Relaxed structures: NbCo2B2

In NbCo2B2, every Nb atom was replaced by Y, Mo or Hf. Each began in the structure of NbCo2B2, and the atoms and the lattice relaxed within its symmetry.

NbCo2B2 (I4/mmm), relaxed in r2SCAN (our DFT code):
{"group": "I4/mmm", "cell": {"a": 3.363, "c": 8.441}, "sites": [["B", "4e", 0, 0, 0.3901], ["Co", "4d", 0, 0.5, 0.25], ["Nb", "2a", 0, 0, 0]]}

NbCo2B2 (I4/mmm), relaxed in PBEsol (our DFT code):
{"group": "I4/mmm", "cell": {"a": 3.346, "c": 8.436}, "sites": [["B", "4e", 0, 0, 0.3912], ["Co", "4d", 0, 0.5, 0.25], ["Nb", "2a", 0, 0, 0]]}

NbCo2B2 (I4/mmm), relaxed in GAM (VASP):
{"group": "I4/mmm", "cell": {"a": 3.304, "c": 8.583}, "sites": [["B", "4e", 0, 0, 0.3945], ["Co", "4d", 0, 0.5, 0.25], ["Nb", "2a", 0, 0, 0]]}

NbCo2B2 (I4/mmm), relaxed in WC (GPAW):
{"group": "I4/mmm", "cell": {"a": 3.354, "c": 8.448}, "sites": [["B", "4e", 0, 0, 0.3919], ["Co", "4d", 0, 0.5, 0.25], ["Nb", "2a", 0, 0, 0]]}

NbCo2B2 (I4/mmm), relaxed in r2SCAN+rVV10 (our DFT code):
{"group": "I4/mmm", "cell": {"a": 3.357, "c": 8.426}, "sites": [["B", "4e", 0, 0, 0.3902], ["Co", "4d", 0, 0.5, 0.25], ["Nb", "2a", 0, 0, 0]]}

YCo2B2 (I4/mmm), relaxed in r2SCAN (our DFT code):
{"group": "I4/mmm", "cell": {"a": 3.531, "c": 9.424}, "sites": [["B", "4e", 0, 0, 0.3451], ["Co", "4d", 0, 0.5, 0.25], ["Y", "2a", 0, 0, 0]]}

YCo2B2 (I4/mmm), relaxed in GAM (VASP) (doubtful: it relaxed to a cell whose proportions differ from the given one's by over 8%):
{"group": "I4/mmm", "cell": {"a": 3.547, "c": 8.591}, "sites": [["B", "4e", 0, 0, 0.3793], ["Co", "4d", 0, 0.5, 0.25], ["Y", "2a", 0, 0, 0]]}

YCo2B2 (I4/mmm), relaxed in WC (GPAW):
{"group": "I4/mmm", "cell": {"a": 3.521, "c": 9.268}, "sites": [["B", "4e", 0, 0, 0.3507], ["Co", "4d", 0, 0.5, 0.25], ["Y", "2a", 0, 0, 0]]}

YCo2B2 (I4/mmm), relaxed in r2SCAN+rVV10 (our DFT code):
{"group": "I4/mmm", "cell": {"a": 3.525, "c": 9.373}, "sites": [["B", "4e", 0, 0, 0.3462], ["Co", "4d", 0, 0.5, 0.25], ["Y", "2a", 0, 0, 0]]}

MoCo2B2 (I4/mmm), relaxed in PBEsol (our DFT code):
{"group": "I4/mmm", "cell": {"a": 3.287, "c": 8.439}, "sites": [["B", "4e", 0, 0, 0.3918], ["Co", "4d", 0, 0.5, 0.25], ["Mo", "2a", 0, 0, 0]]}

MoCo2B2 (I4/mmm), relaxed in GAM (VASP):
{"group": "I4/mmm", "cell": {"a": 3.245, "c": 8.584}, "sites": [["B", "4e", 0, 0, 0.3948], ["Co", "4d", 0, 0.5, 0.25], ["Mo", "2a", 0, 0, 0]]}

MoCo2B2 (I4/mmm), relaxed in WC (GPAW):
{"group": "I4/mmm", "cell": {"a": 3.297, "c": 8.454}, "sites": [["B", "4e", 0, 0, 0.3923], ["Co", "4d", 0, 0.5, 0.25], ["Mo", "2a", 0, 0, 0]]}

MoCo2B2 (I4/mmm), relaxed in r2SCAN+rVV10 (our DFT code):
{"group": "I4/mmm", "cell": {"a": 3.292, "c": 8.437}, "sites": [["B", "4e", 0, 0, 0.3912], ["Co", "4d", 0, 0.5, 0.25], ["Mo", "2a", 0, 0, 0]]}

HfCo2B2 (I4/mmm), relaxed in GAM (VASP):
{"group": "I4/mmm", "cell": {"a": 3.389, "c": 8.531}, "sites": [["B", "4e", 0, 0, 0.3899], ["Co", "4d", 0, 0.5, 0.25], ["Hf", "2a", 0, 0, 0]]}

HfCo2B2 (I4/mmm), relaxed in WC (GPAW):
{"group": "I4/mmm", "cell": {"a": 3.432, "c": 8.465}, "sites": [["B", "4e", 0, 0, 0.3854], ["Co", "4d", 0, 0.5, 0.25], ["Hf", "2a", 0, 0, 0]]}

HfCo2B2 (I4/mmm), relaxed in r2SCAN+rVV10 (our DFT code):
{"group": "I4/mmm", "cell": {"a": 3.43, "c": 8.448}, "sites": [["B", "4e", 0, 0, 0.3839], ["Co", "4d", 0, 0.5, 0.25], ["Hf", "2a", 0, 0, 0]]}

MoCo2B2 (I4/mmm), held on the lattice of NbCo2B2, relaxed in r2SCAN (our DFT code):
{"group": "I4/mmm", "cell": {"a": 3.363, "c": 8.442}, "sites": [["B", "4e", 0, 0, 0.3898], ["Co", "4d", 0, 0.5, 0.25], ["Mo", "2a", 0, 0, 0]]}

MoCo2B2 (I4/mmm), held on the lattice of NbCo2B2, relaxed in PBEsol (our DFT code):
{"group": "I4/mmm", "cell": {"a": 3.346, "c": 8.436}, "sites": [["B", "4e", 0, 0, 0.3905], ["Co", "4d", 0, 0.5, 0.25], ["Mo", "2a", 0, 0, 0]]}

MoCo2B2 (I4/mmm), held on the lattice of NbCo2B2, relaxed in GAM (VASP):
{"group": "I4/mmm", "cell": {"a": 3.304, "c": 8.583}, "sites": [["B", "4e", 0, 0, 0.3937], ["Co", "4d", 0, 0.5, 0.25], ["Mo", "2a", 0, 0, 0]]}

MoCo2B2 (I4/mmm), held on the lattice of NbCo2B2, relaxed in WC (GPAW):
{"group": "I4/mmm", "cell": {"a": 3.354, "c": 8.448}, "sites": [["B", "4e", 0, 0, 0.391], ["Co", "4d", 0, 0.5, 0.25], ["Mo", "2a", 0, 0, 0]]}

MoCo2B2 (I4/mmm), held on the lattice of NbCo2B2, relaxed in r2SCAN+rVV10 (our DFT code):
{"group": "I4/mmm", "cell": {"a": 3.357, "c": 8.427}, "sites": [["B", "4e", 0, 0, 0.3898], ["Co", "4d", 0, 0.5, 0.25], ["Mo", "2a", 0, 0, 0]]}
